Relaxed structures: Bi4S3Te3

In Bi4S3Te3, one S atom in 9 (site 1 of 3) was replaced by Cl or Se. All runs used one cell of 30 atoms, in which the atoms and the lattice relaxed.

Bi4S3Te3 (Cm), relaxed in PBE+D3(BJ) (VASP):
{"group": "Cm", "cell": {"a": 7.249, "b": 4.187, "c": 19.427, "beta": 97.14}, "sites": [["Bi", "2a", 0.193, 0.5, 0.0803], ["Bi", "2a", 0.1992, 0, 0.5975], ["Bi", "2a", 0.2993, 0, 0.898], ["Bi", "2a", 0.3057, 0.5, 0.416], ["S", "2a", 0.0018, 0.5, 0.505], ["S", "2a", 0.1092, 0.5, 0.8276], ["S", "2a", 0.496, 0.5, 0.9884], ["Te", "2a", 0.1073, 0, 0.3211], ["Te", "2a", 0.3913, 0, 0.1748], ["Te", "2a", 0.3971, 0.5, 0.6912]]}

Cl substituting for S (site 1 of 3) in Bi4S3Te3 (Cm), 1 in 9, relaxed in PBE+D3(BJ) (VASP):
30
Lattice="-6.3443 -3.6629 -0.0147 6.3662 -3.7008 0.0073 2.1479 1.2401 18.9304" pbc="T T T"
Bi 2.062 -6.093 1.557
Bi 4.25 -2.556 1.565
Bi 0.093 -2.405 1.558
Te 0.003 -4.895 3.327
Te -2.108 -1.238 3.327
Te 2.149 -1.218 3.334
Te -2.097 -3.67 6.061
Te 2.14 -3.682 6.064
Te 0.011 0.006 6.064
Bi 2.143 -6.133 7.871
Bi 4.256 -2.467 7.878
Bi 0.024 -2.445 7.871
S 0.03 -4.901 9.54
S -2.1 -1.212 9.54
S 2.137 -1.225 9.547
Bi -2.092 -3.666 11.297
Bi 2.149 -3.679 11.304
Bi 6.384 -3.689 11.312
Te 4.263 -2.456 13.083
Te -4.21 -2.431 13.068
Te 0.026 -2.444 13.08
S 0.044 -4.892 15.665
S -2.085 -1.204 15.665
S 2.149 -1.218 15.673
Bi -2.174 -3.714 16.942
Bi 2.26 -3.726 16.95
Bi 6.399 -3.569 16.958
S -4.194 -2.423 18.705
Cl 0.042 -2.435 18.702
S 4.279 -2.446 18.72

Se substituting for S (site 1 of 3) in Bi4S3Te3 (Cm), 1 in 9, relaxed in PBE+D3(BJ) (VASP):
30
Lattice="-6.2907 -3.6319 -0.0003 6.2924 -3.635 0.0001 2.0976 1.211 19.3173" pbc="T T T"
Bi 2.073 -6.037 1.592
Bi 4.198 -2.455 1.592
Bi 0.033 -2.404 1.591
Te -0.019 -4.83 3.411
Te -2.094 -1.235 3.411
Te 2.121 -1.198 3.412
Te -2.098 -3.634 6.222
Te 2.096 -3.635 6.216
Te -0.002 -0.001 6.216
Bi 2.094 -6.057 8.044
Bi -0.001 -2.423 8.045
Bi 4.192 -2.426 8.045
S 0 -4.845 9.754
S -2.098 -1.211 9.754
S 2.096 -1.213 9.754
Bi -2.097 -3.633 11.535
Bi 2.097 -3.634 11.535
Bi -0.001 -0.001 11.535
Te -4.194 -2.422 13.337
Te 0 -2.423 13.336
Te 4.194 -2.424 13.337
S 0.003 -4.819 15.956
S -2.074 -1.222 15.956
S 2.078 -1.223 15.956
Bi 2.131 -3.65 17.307
Bi -2.124 -3.649 17.307
Bi 6.295 -3.599 17.307
S -4.192 -2.42 19.082
Se 0.003 -2.421 19.106
S 4.197 -2.422 19.082
